Relaxed structures: Cu2HgGeS4

In Cu2HgGeS4, every Cu atom was replaced by Ag or Au. Each began in the structure of Cu2HgGeS4, and the atoms and the lattice relaxed within its symmetry.

Au2HgGeS4 (Pmn21), relaxed in PBEsol (GPAW):
{"group": "Pmn2_1", "cell": {"a": 7.754, "b": 7.008, "c": 6.584}, "sites": [["Au", "4b", 0.2068, 0.7653, 0.0514], ["Ge", "2a", 0, 0.3114, 0.9927], ["Hg", "2a", 0, 0.6441, 0.4248], ["S", "2a", 0, 0.2967, 0.3338], ["S", "2a", 0, 0.6034, 0.8432], ["S", "4b", 0.2299, 0.1386, 0.8886]]}
